Relaxed structures: Au6Ag2Zn3

Films of Au6Ag2Zn3 were cut with (001) or (100) faces. Each has the bulk's composition, and bare surfaces. Indices refer to the conventional cell of the ordered crystal (C2/m). The in-plane lattice was held at the bulk's, and all atoms relaxed.

Au6Ag2Zn3 (C2/m), relaxed in PBEsol (GPAW):
{"group": "C2/m", "cell": {"a": 9.635, "b": 3.567, "c": 10.807, "beta": 106.41}, "sites": [["Ag", "4i", 0.195, 0, 0.2788], ["Au", "4i", 0.0456, 0.5, 0.8137], ["Au", "4i", 0.1273, 0.5, 0.4565], ["Au", "4i", 0.2095, 0.5, 0.0851], ["Zn", "2a", 0, 0, 0], ["Zn", "4i", 0.0883, 0, 0.6373]]}

Au6Ag2Zn3 (C2/m), relaxed in rVV10+SOC (our DFT code):
{"group": "C2/m", "cell": {"a": 9.853, "b": 3.655, "c": 11.037, "beta": 106.42}, "sites": [["Ag", "4i", 0.1947, 0, 0.2785], ["Au", "4i", 0.0464, 0.5, 0.8136], ["Au", "4i", 0.1277, 0.5, 0.4572], ["Au", "4i", 0.2081, 0.5, 0.084], ["Zn", "2a", 0, 0, 0], ["Zn", "4i", 0.0864, 0, 0.6377]]}

Au6Ag2Zn3 (C2/m), relaxed in r2SCAN+D4+SOC (our DFT code):
{"group": "C2/m", "cell": {"a": 9.613, "b": 3.594, "c": 10.748, "beta": 106.41}, "sites": [["Ag", "4i", 0.1935, 0, 0.2782], ["Au", "4i", 0.0471, 0.5, 0.8136], ["Au", "4i", 0.1275, 0.5, 0.4572], ["Au", "4i", 0.2082, 0.5, 0.0841], ["Zn", "2a", 0, 0, 0], ["Zn", "4i", 0.0871, 0, 0.6368]]}

The (001) surface of Au6Ag2Zn3 (C2/m), 10.3 Å film, relaxed in r2SCAN (our DFT code):
11
Lattice="3.5877 0 0 -1.7938 4.8568 0 0 0 22.3964" pbc="T T F"
Au 1.794 2.569 6.699
Zn 0 0.721 6.809
Ag 0 4.177 8.143
Au 1.794 2.109 9.447
Au 0 0.031 10.205
Zn 0 3.081 11.198
Au 1.794 1.274 12.191
Au 1.794 4.053 12.95
Ag 0 1.985 14.254
Zn 1.794 0.584 15.588
Au 1.794 3.593 15.697

The (001) surface of Au6Ag2Zn3 (C2/m), 10.3 Å film, relaxed in PBEsol (GPAW) (doubtful: this method may have relaxed the cell to another structure than the given one):
11
Lattice="3.567 0 0 -1.7835 4.8175 0 0 0 22.3964" pbc="T T F"
Au 1.784 2.824 6.642
Zn 0 1.068 7.306
Ag 0 4.186 8.21
Au 1.784 2.079 9.369
Au 0 0.018 10.257
Zn 0 3.056 11.198
Au 1.784 1.277 12.14
Au 1.784 4.033 13.027
Ag 0 1.926 14.186
Zn 1.784 0.226 15.09
Au 1.784 3.288 15.754

The (001) surface of Au6Ag2Zn3 (C2/m), 10.3 Å film, relaxed in rVV10+SOC (our DFT code):
11
Lattice="3.6544 0 0 -1.8272 4.9266 0 0 0 22.3964" pbc="T T F"
Zn 0 0.621 6.592
Au 1.827 2.528 6.634
Ag 0 4.208 8.082
Au 1.827 2.123 9.419
Au 0 0.022 10.182
Zn 0 3.125 11.198
Au 1.827 1.302 12.214
Au 1.827 4.128 12.977
Ag 0 2.043 14.315
Zn 1.827 0.703 15.804
Au 1.827 3.722 15.762

The (001) surface of Au6Ag2Zn3 (C2/m), 10.3 Å film, relaxed in r2SCAN+D4+SOC (our DFT code):
11
Lattice="3.5932 0 0 -1.7966 4.8068 0 0 0 22.3964" pbc="T T F"
Au 1.797 2.542 6.737
Zn 0 0.702 6.828
Ag 0 4.133 8.175
Au 1.797 2.091 9.457
Au 0 0.042 10.219
Zn 0 3.049 11.198
Au 1.797 1.25 12.177
Au 1.797 4.007 12.939
Ag 0 1.966 14.221
Zn 1.797 0.59 15.569
Au 1.797 3.556 15.66

The (100) surface of Au6Ag2Zn3 (C2/m), 9.2 Å film, relaxed in r2SCAN (our DFT code):
22
Lattice="10.8684 0 0 0 3.5877 0 0 0 21.4447" pbc="T T F"
Ag 3.883 1.794 6.636
Au 1.67 0 6.731
Au 6.023 0 7.18
Zn 7.968 1.794 7.48
Au 9.873 0 7.794
Zn 0.921 1.794 8.396
Au 3.573 0 8.85
Zn 5.549 1.794 9.134
Au 7.613 0 9.583
Ag 9.734 1.794 10.234
Au 1.048 0 10.348
Au 3.064 1.794 11.097
Ag 5.246 0 11.211
Au 7.367 1.794 11.862
Zn 9.431 0 12.31
Au 0.539 1.794 12.595
Zn 3.191 0 13.049
Au 5.107 1.794 13.651
Zn 7.012 0 13.965
Au 8.957 1.794 14.265
Au 2.442 1.794 14.713
Ag 0.229 0 14.809

The (100) surface of Au6Ag2Zn3 (C2/m), 9.2 Å film, relaxed in PBEsol (GPAW):
22
Lattice="10.8073 0 0 0 3.567 0 0 0 21.4447" pbc="T T F"
Au 1.66 0 6.709
Ag 3.861 1.784 6.666
Au 5.976 0 7.236
Zn 7.945 1.784 7.546
Au 9.884 0 7.866
Zn 1.048 1.784 8.455
Au 3.519 0 8.833
Zn 5.507 1.784 9.198
Au 7.587 0 9.599
Ag 9.688 1.784 10.221
Au 1.018 0 10.407
Au 3.071 1.784 11.038
Ag 5.208 0 11.224
Au 7.309 1.784 11.845
Zn 9.389 0 12.246
Au 0.57 1.784 12.612
Zn 3.041 0 12.99
Au 5.012 1.784 13.579
Zn 6.951 0 13.899
Au 8.92 1.784 14.209
Au 2.428 1.784 14.736
Ag 0.227 0 14.779

The (100) surface of Au6Ag2Zn3 (C2/m), 9.2 Å film, relaxed in rVV10+SOC (our DFT code):
22
Lattice="11.0386 0 0 0 3.6544 0 0 0 21.4447" pbc="T T F"
Ag 3.937 1.827 6.574
Au 1.699 0 6.679
Au 6.104 0 7.13
Zn 8.084 1.827 7.328
Au 10.007 0 7.715
Zn 0.911 1.827 8.356
Au 3.626 0 8.829
Zn 5.648 1.827 9.141
Au 7.741 0 9.565
Ag 9.881 1.827 10.213
Au 1.063 0 10.35
Au 3.113 1.827 11.095
Ag 5.334 0 11.232
Au 7.474 1.827 11.88
Zn 9.567 0 12.304
Au 0.55 1.827 12.616
Zn 3.265 0 13.089
Au 5.207 1.827 13.729
Zn 7.13 0 14.117
Au 9.111 1.827 14.315
Au 2.477 1.827 14.766
Ag 0.239 0 14.871

The (100) surface of Au6Ag2Zn3 (C2/m), 9.2 Å film, relaxed in r2SCAN+D4+SOC (our DFT code):
22
Lattice="10.7487 0 0 0 3.5932 0 0 0 21.4447" pbc="T T F"
Ag 3.843 1.797 6.655
Au 1.64 0 6.756
Au 5.956 0 7.239
Zn 7.89 1.797 7.511
Au 9.791 0 7.838
Zn 0.976 1.797 8.446
Au 3.517 0 8.845
Zn 5.49 1.797 9.178
Au 7.548 0 9.603
Ag 9.633 1.797 10.232
Au 1.024 0 10.397
Au 3.042 1.797 11.048
Ag 5.182 0 11.213
Au 7.267 1.797 11.842
Zn 9.325 0 12.267
Au 0.55 1.797 12.6
Zn 3.091 0 12.998
Au 5.024 1.797 13.607
Zn 6.925 0 13.934
Au 8.859 1.797 14.206
Au 2.427 1.797 14.689
Ag 0.223 0 14.789
